Relaxed structures: ZnSe

A uniaxial stress strained ZnSe along [1-100]. Positive strain is tensile. The atoms and the rest of the lattice relaxed, so that the only stress is the imposed one.

ZnSe (P63mc), -1.5% uniaxial strain along [1-100], relaxed in PBEsol (GPAW):
{"group": "Cmc2_1", "cell": {"a": 4.004, "b": 6.789, "c": 19.583}, "sites": [["Se", "4a", 0, 0.0073, 0.1249], ["Se", "4a", 0, 0.3305, 0.7914], ["Se", "4a", 0, 0.3322, 0.4579], ["Zn", "4a", 0, 0.004, 0.0002], ["Zn", "4a", 0, 0.329, 0.6671], ["Zn", "4a", 0, 0.3332, 0.3335]]}

ZnSe (P63mc), +1.5% uniaxial strain along [1-100], relaxed in PBEsol (GPAW):
{"group": "Cmc2_1", "cell": {"a": 3.956, "b": 6.996, "c": 19.47}, "sites": [["Se", "4a", 0, 0.0063, 0.1254], ["Se", "4a", 0, 0.3342, 0.9583], ["Se", "4a", 0, 0.3358, 0.2919], ["Zn", "4a", 0, 0.0035, 0.9998], ["Zn", "4a", 0, 0.3336, 0.8331], ["Zn", "4a", 0, 0.337, 0.1666]]}

ZnSe (P63mc), +3% uniaxial strain along [1-100], relaxed in PBEsol (GPAW):
{"group": "Cmc2_1", "cell": {"a": 3.935, "b": 7.099, "c": 19.409}, "sites": [["Se", "4a", 0, 0.0128, 0.1256], ["Se", "4a", 0, 0.3355, 0.9585], ["Se", "4a", 0, 0.3382, 0.2921], ["Zn", "4a", 0, 0.0071, 0.9996], ["Zn", "4a", 0, 0.3335, 0.8328], ["Zn", "4a", 0, 0.3412, 0.1664]]}

ZnSe (P63mc), +3% uniaxial strain along [1-100], other dimensions held, relaxed in PBEsol (GPAW):
{"group": "Cmc2_1", "cell": {"a": 3.979, "b": 7.099, "c": 19.528}, "sites": [["Se", "4a", 0, 0.0087, 0.1256], ["Se", "4a", 0, 0.3346, 0.9585], ["Se", "4a", 0, 0.3368, 0.292], ["Zn", "4a", 0, 0.0047, 0.9996], ["Zn", "4a", 0, 0.3334, 0.8329], ["Zn", "4a", 0, 0.3385, 0.1665]]}
